Computed properties of CuIrPt2Ni4Al8 (C2/m)

This crystal was derived from IrRhNi2Al4 (R-3m) by replacing Rh by Pt, then replacing 50% of the Ir by Cu in an ordered pattern.

Method
Our DFT code relaxed the cell in r2SCAN, with our DFT code's soft PAW datasets, plane waves to 500 eV, Gaussian smearing of 0.1 eV. A copy was also relaxed with the hybrid HSE06 (our DFT code) and the machine-learned potential PET-OMat-S.

Computing times, on virtual CPUs of a shared AMD EPYC server
Method | k-points | One run
r2SCAN (our DFT code) | 8×5×8 | 2.1 min on 2 CPUs
r2SCAN (VASP) | 8×5×8 | not given
mBEEF (VASP) | 8×5×8 | not given
r2SCAN (our DFT code, second run) | 8×5×8 | 3.1 min on 4 CPUs
HSE06 (our DFT code) | 8×5×8 | 1.8 min on 16 CPUs
PET-OMat-S | n/a | under 1 s on 1 CPU
One run is the wall time to compute the 16-atom cell from scratch, at fixed geometry with those k-points, plus any analysis of its bands, orbitals and charges, which differs between methods.

The properties listed below are for a state with no moment on Ni. HSE06 tends to make a metal's bands too wide and its moments too large, so a GGA is often nearer to measurement. The density of states is a broadened average over interpolated bands, and can be 20% or more from the value at the Fermi level itself.

Properties
Property | Method and value
Formation energy (eV/atom) | r2SCAN gives −0.750, HSE06 gives −0.813, PET-OMat-S gives −0.711
Volume per atom (Å³) | r2SCAN gives 12.86, HSE06 gives 12.90, PET-OMat-S gives 13.16
Bulk modulus (GPa) | PET-OMat-S gives 164
Density of states within 0.4 eV of E_F (states/eV per atom) | r2SCAN gives 0.40, HSE06 gives 0.31

It has no band gap in r2SCAN. It has none in HSE06 either.

Stability
At 0 K, PET-OMat-S finds no imaginary vibration in a supercell of 32 atoms.

Structure
{"space_group": "C2/m (No. 12)", "abc_angstrom": [13.865, 4.174, 7.22], "angles": [90, 100.01, 90], "sites": [["Al", "4i", 0.0613, 0, 0.1878], ["Al", "4i", 0.4397, 0, 0.315], ["Al", "4i", 0.184, 0, 0.5608], ["Al", "4i", 0.686, 0, 0.0623], ["Ni", "4i", 0.1228, 0, 0.8744], ["Ni", "4i", 0.6214, 0, 0.373], ["Pt", "4i", 0.2509, 0, 0.2519], ["Cu", "2c", 0, 0, 0.5], ["Ir", "2b", 0, 0.5, 0]]}